Relaxed structures: Ni3AgCu4

In Ni3AgCu4, a fraction x of the Ni atoms was replaced by Pt. Every composition used one cell of 8 atoms with 3 of these sites, and the atoms and the lattice relaxed.

Ni3AgCu4 (Pmm2), spin-polarized, relaxed in PBEsol (our DFT code):
{"group": "Pmm2", "cell": {"a": 2.559, "b": 7.116, "c": 5.101}, "sites": [["Ag", "1b", 0, 0.5, 0.9992], ["Cu", "1a", 0, 0, 0.4992], ["Cu", "1b", 0, 0.5, 0.4949], ["Cu", "2h", 0.5, 0.236, 0.7443], ["Ni", "1a", 0, 0, 0.0082], ["Ni", "2h", 0.5, 0.2354, 0.255]]}

Ni3AgCu4 (Pmm2), spin-polarized, relaxed in optPBE-vdW (VASP):
{"group": "Pmm2", "cell": {"a": 2.616, "b": 7.277, "c": 5.218}, "sites": [["Ag", "1b", 0, 0.5, 0.9992], ["Cu", "1a", 0, 0, 0.4986], ["Cu", "1b", 0, 0.5, 0.4942], ["Cu", "2h", 0.5, 0.2353, 0.7444], ["Ni", "1a", 0, 0, 0.0093], ["Ni", "2h", 0.5, 0.2348, 0.2549]]}

Ni3AgCu4 (Pmm2), spin-polarized, relaxed in r2SCAN+rVV10 (our DFT code):
{"group": "Pmm2", "cell": {"a": 2.562, "b": 7.105, "c": 5.113}, "sites": [["Ag", "1b", 0, 0.5, 0.9989], ["Cu", "1a", 0, 0, 0.5004], ["Cu", "1b", 0, 0.5, 0.4943], ["Cu", "2h", 0.5, 0.2357, 0.7433], ["Ni", "1a", 0, 0, 0.0099], ["Ni", "2h", 0.5, 0.2341, 0.2549]]}

Ni3AgCu4 (Pmm2), spin-polarized, relaxed in HSE03 (our DFT code) (doubtful):
{"group": "Pmm2", "cell": {"a": 2.633, "b": 7.25, "c": 5.327}, "sites": [["Ag", "1b", 0, 0.5, 0.998], ["Cu", "1a", 0, 0, 0.5039], ["Cu", "1b", 0, 0.5, 0.4959], ["Cu", "2h", 0.5, 0.2378, 0.7453], ["Ni", "1a", 0, 0, 0.0019], ["Ni", "2h", 0.5, 0.2348, 0.2549]]}

Ni3AgCu4 (Pmm2), spin-polarized, relaxed in HSE06 (our DFT code) (doubtful):
{"group": "Pmm2", "cell": {"a": 2.673, "b": 7.196, "c": 5.316}, "sites": [["Ag", "1b", 0, 0.5, 0.9979], ["Cu", "1a", 0, 0, 0.5044], ["Cu", "1b", 0, 0.5, 0.4975], ["Cu", "2h", 0.5, 0.2391, 0.7427], ["Ni", "1a", 0, 0, 0.0019], ["Ni", "2h", 0.5, 0.2361, 0.2565]]}

Ni2PtAgCu4 (Pmm2), relaxed in PBEsol (our DFT code):
{"group": "Pmm2", "cell": {"a": 2.633, "b": 7.096, "c": 5.241}, "sites": [["Ag", "1b", 0, 0.5, 0.0001], ["Cu", "1a", 0, 0, 0.5016], ["Cu", "1b", 0, 0.5, 0.4946], ["Cu", "2h", 0.5, 0.2466, 0.7337], ["Ni", "2h", 0.5, 0.245, 0.2649], ["Pt", "1a", 0, 0, 0.0066]]}

Ni2PtAgCu4 (Pmm2), relaxed in optPBE-vdW (VASP):
{"group": "Pmm2", "cell": {"a": 2.691, "b": 7.249, "c": 5.361}, "sites": [["Ag", "1b", 0, 0.5, 0.0005], ["Cu", "1a", 0, 0, 0.5013], ["Cu", "1b", 0, 0.5, 0.494], ["Cu", "2h", 0.5, 0.2459, 0.7334], ["Ni", "2h", 0.5, 0.2443, 0.2653], ["Pt", "1a", 0, 0, 0.007]]}

Ni2PtAgCu4 (Pmm2), relaxed in r2SCAN+rVV10 (our DFT code):
{"group": "Pmm2", "cell": {"a": 2.638, "b": 7.065, "c": 5.263}, "sites": [["Ag", "1b", 0, 0.5, 0.0001], ["Cu", "1a", 0, 0, 0.5015], ["Cu", "1b", 0, 0.5, 0.4944], ["Cu", "2h", 0.5, 0.2464, 0.7323], ["Ni", "2h", 0.5, 0.2447, 0.2665], ["Pt", "1a", 0, 0, 0.0065]]}

Ni2PtAgCu4 (Pmm2), relaxed in HSE03 (our DFT code):
{"group": "Pmm2", "cell": {"a": 2.66, "b": 7.2, "c": 5.31}, "sites": [["Ag", "1b", 0, 0.5, 0.0012], ["Cu", "1a", 0, 0, 0.5006], ["Cu", "1b", 0, 0.5, 0.4935], ["Cu", "2h", 0.5, 0.2451, 0.7351], ["Ni", "2h", 0.5, 0.2435, 0.2637], ["Pt", "1a", 0, 0, 0.0072]]}

Ni2PtAgCu4 (Pmm2), relaxed in HSE06 (our DFT code):
{"group": "Pmm2", "cell": {"a": 2.659, "b": 7.192, "c": 5.306}, "sites": [["Ag", "1b", 0, 0.5, 0.0013], ["Cu", "1a", 0, 0, 0.5002], ["Cu", "1b", 0, 0.5, 0.4936], ["Cu", "2h", 0.5, 0.2451, 0.7351], ["Ni", "2h", 0.5, 0.2437, 0.2639], ["Pt", "1a", 0, 0, 0.0068]]}

NiPt2AgCu4 (Pmm2), relaxed in PBEsol (our DFT code):
{"group": "Pmm2", "cell": {"a": 2.676, "b": 7.364, "c": 5.243}, "sites": [["Ag", "1b", 0, 0.5, 0.9773], ["Cu", "1a", 0, 0, 0.5221], ["Cu", "1b", 0, 0.5, 0.4881], ["Cu", "2h", 0.5, 0.2362, 0.7498], ["Ni", "1a", 0, 0, 0.9978], ["Pt", "2h", 0.5, 0.2353, 0.2576]]}

NiPt2AgCu4 (Pmm2), relaxed in HSE06 (our DFT code):
{"group": "Pmm2", "cell": {"a": 2.696, "b": 7.516, "c": 5.285}, "sites": [["Ag", "1b", 0, 0.5, 0.9784], ["Cu", "1a", 0, 0, 0.5177], ["Cu", "1b", 0, 0.5, 0.4851], ["Cu", "2h", 0.5, 0.2341, 0.7511], ["Ni", "1a", 0, 0, 0.002], ["Pt", "2h", 0.5, 0.2358, 0.2572]]}

Pt3AgCu4 (Pmm2), relaxed in optPBE-vdW (VASP):
{"group": "Pmm2", "cell": {"a": 2.756, "b": 7.702, "c": 5.433}, "sites": [["Ag", "1b", 0, 0.5, 0.9799], ["Cu", "1a", 0, 0, 0.5055], ["Cu", "1b", 0, 0.5, 0.4946], ["Cu", "2h", 0.5, 0.2435, 0.7464], ["Pt", "1a", 0, 0, 0.9898], ["Pt", "2h", 0.5, 0.2478, 0.2687]]}

Pt3AgCu4 (Pmm2), relaxed in HSE03 (our DFT code):
{"group": "Pmm2", "cell": {"a": 2.724, "b": 7.659, "c": 5.372}, "sites": [["Ag", "1b", 0, 0.5, 0.9813], ["Cu", "1a", 0, 0, 0.5059], ["Cu", "1b", 0, 0.5, 0.4919], ["Cu", "2h", 0.5, 0.2423, 0.7468], ["Pt", "1a", 0, 0, 0.9938], ["Pt", "2h", 0.5, 0.2473, 0.2667]]}

Pt3AgCu4 (Pmm2), relaxed in HSE06 (our DFT code):
{"group": "Pmm2", "cell": {"a": 2.724, "b": 7.654, "c": 5.367}, "sites": [["Ag", "1b", 0, 0.5, 0.9815], ["Cu", "1a", 0, 0, 0.5057], ["Cu", "1b", 0, 0.5, 0.4919], ["Cu", "2h", 0.5, 0.2423, 0.7469], ["Pt", "1a", 0, 0, 0.9936], ["Pt", "2h", 0.5, 0.2474, 0.2667]]}
